Relaxed structures: LiY2Cu2

Hydrostatic pressure was applied to LiY2Cu2. The atoms and the lattice relaxed at each pressure.

LiY2Cu2 (P4/mbm), relaxed in r2SCAN+rVV10:
{"group": "P4/mbm", "cell": {"a": 7.629, "c": 3.62}, "sites": [["Cu", "4h", 0.1204, 0.3796, 0.5], ["Li", "2b", 0, 0, 0.5], ["Y", "4g", 0.1706, 0.6706, 0]]}

LiY2Cu2 (P4/mbm), relaxed in HSE06:
{"group": "P4/mbm", "cell": {"a": 7.725, "c": 3.662}, "sites": [["Cu", "4h", 0.122, 0.378, 0.5], ["Li", "2b", 0, 0, 0.5], ["Y", "4g", 0.169, 0.669, 0]]}

LiY2Cu2 (P4/mbm), relaxed in HISS:
{"group": "P4/mbm", "cell": {"a": 7.749, "c": 3.675}, "sites": [["Cu", "4h", 0.1219, 0.3781, 0.5], ["Li", "2b", 0, 0, 0.5], ["Y", "4g", 0.1686, 0.6686, 0]]}

LiY2Cu2 (P4/mbm), at 2 GPa, relaxed in r2SCAN:
{"group": "P4/mbm", "cell": {"a": 7.565, "c": 3.606}, "sites": [["Cu", "4h", 0.1209, 0.3791, 0.5], ["Li", "2b", 0, 0, 0.5], ["Y", "4g", 0.1711, 0.6711, 0]]}

LiY2Cu2 (P4/mbm), at 2 GPa, relaxed in PBEsol:
{"group": "P4/mbm", "cell": {"a": 7.462, "c": 3.577}, "sites": [["Cu", "4h", 0.121, 0.379, 0.5], ["Li", "2b", 0, 0, 0.5], ["Y", "4g", 0.1716, 0.6716, 0]]}

LiY2Cu2 (P4/mbm), at 2 GPa, relaxed in r2SCAN+rVV10:
{"group": "P4/mbm", "cell": {"a": 7.545, "c": 3.583}, "sites": [["Cu", "4h", 0.1208, 0.3792, 0.5], ["Li", "2b", 0, 0, 0.5], ["Y", "4g", 0.1714, 0.6714, 0]]}

LiY2Cu2 (P4/mbm), at 2 GPa, relaxed in HSE06:
{"group": "P4/mbm", "cell": {"a": 7.636, "c": 3.614}, "sites": [["Cu", "4h", 0.1222, 0.3778, 0.5], ["Li", "2b", 0, 0, 0.5], ["Y", "4g", 0.1702, 0.6702, 0]]}

LiY2Cu2 (P4/mbm), at 2 GPa, relaxed in HISS:
{"group": "P4/mbm", "cell": {"a": 7.667, "c": 3.62}, "sites": [["Cu", "4h", 0.122, 0.378, 0.5], ["Li", "2b", 0, 0, 0.5], ["Y", "4g", 0.1699, 0.6699, 0]]}

LiY2Cu2 (P4/mbm), at 4 GPa, relaxed in r2SCAN:
{"group": "P4/mbm", "cell": {"a": 7.487, "c": 3.574}, "sites": [["Cu", "4h", 0.1211, 0.3789, 0.5], ["Li", "2b", 0, 0, 0.5], ["Y", "4g", 0.1719, 0.6719, 0]]}

LiY2Cu2 (P4/mbm), at 4 GPa, relaxed in PBEsol:
{"group": "P4/mbm", "cell": {"a": 7.385, "c": 3.55}, "sites": [["Cu", "4h", 0.1213, 0.3787, 0.5], ["Li", "2b", 0, 0, 0.5], ["Y", "4g", 0.1724, 0.6724, 0]]}

LiY2Cu2 (P4/mbm), at 4 GPa, relaxed in r2SCAN+rVV10:
{"group": "P4/mbm", "cell": {"a": 7.469, "c": 3.552}, "sites": [["Cu", "4h", 0.1211, 0.3789, 0.5], ["Li", "2b", 0, 0, 0.5], ["Y", "4g", 0.1722, 0.6722, 0]]}

LiY2Cu2 (P4/mbm), at 4 GPa, relaxed in HSE06:
{"group": "P4/mbm", "cell": {"a": 7.556, "c": 3.575}, "sites": [["Cu", "4h", 0.1223, 0.3777, 0.5], ["Li", "2b", 0, 0, 0.5], ["Y", "4g", 0.1712, 0.6712, 0]]}

LiY2Cu2 (P4/mbm), at 4 GPa, relaxed in HISS:
{"group": "P4/mbm", "cell": {"a": 7.593, "c": 3.574}, "sites": [["Cu", "4h", 0.1221, 0.3779, 0.5], ["Li", "2b", 0, 0, 0.5], ["Y", "4g", 0.1709, 0.6709, 0]]}

LiY2Cu2 (P4/mbm), at 8 GPa, relaxed in r2SCAN:
{"group": "P4/mbm", "cell": {"a": 7.354, "c": 3.52}, "sites": [["Cu", "4h", 0.1215, 0.3785, 0.5], ["Li", "2b", 0, 0, 0.5], ["Y", "4g", 0.1732, 0.6732, 0]]}

LiY2Cu2 (P4/mbm), at 8 GPa, relaxed in PBEsol:
{"group": "P4/mbm", "cell": {"a": 7.251, "c": 3.506}, "sites": [["Cu", "4h", 0.1217, 0.3783, 0.5], ["Li", "2b", 0, 0, 0.5], ["Y", "4g", 0.1735, 0.6735, 0]]}

LiY2Cu2 (P4/mbm), at 8 GPa, relaxed in r2SCAN+rVV10:
{"group": "P4/mbm", "cell": {"a": 7.338, "c": 3.502}, "sites": [["Cu", "4h", 0.1215, 0.3785, 0.5], ["Li", "2b", 0, 0, 0.5], ["Y", "4g", 0.1733, 0.6733, 0]]}

LiY2Cu2 (P4/mbm), at 8 GPa, relaxed in HSE06:
{"group": "P4/mbm", "cell": {"a": 7.413, "c": 3.518}, "sites": [["Cu", "4h", 0.1224, 0.3776, 0.5], ["Li", "2b", 0, 0, 0.5], ["Y", "4g", 0.1727, 0.6727, 0]]}

LiY2Cu2 (P4/mbm), at 8 GPa, relaxed in HISS:
{"group": "P4/mbm", "cell": {"a": 7.47, "c": 3.497}, "sites": [["Cu", "4h", 0.1222, 0.3777, 0.5], ["Li", "2b", 0, 0, 0.5], ["Y", "4g", 0.1724, 0.6724, 0]]}
